Relaxed structures: MgZnO2

In MgZnO2, every Zn atom was replaced by Co, Cu or Sn. Each began in the structure of MgZnO2, and the atoms and the lattice relaxed within its symmetry.

MgSnO2 (Pmc21), relaxed in PBEsol (VASP):
{"group": "Pmc2_1", "cell": {"a": 3.341, "b": 7.856, "c": 5.147}, "sites": [["Mg", "2b", 0.5, 0.1076, 0.4973], ["O", "2a", 0, 0.1918, 0.6371], ["O", "2b", 0.5, 0.1387, 0.1114], ["Sn", "2a", 0, 0.304, 0.9937]]}

MgSnO2 (Pmc21), held on the lattice of MgZnO2, relaxed in PBEsol (VASP):
{"group": "Pmc2_1", "cell": {"a": 3.273, "b": 5.613, "c": 5.163}, "sites": [["Mg", "2b", 0.5, 0.079, 0.458], ["O", "2a", 0, 0.1083, 0.7063], ["O", "2b", 0.5, 0.2401, 0.1242], ["Sn", "2a", 0, 0.3962, 0.9508]]}
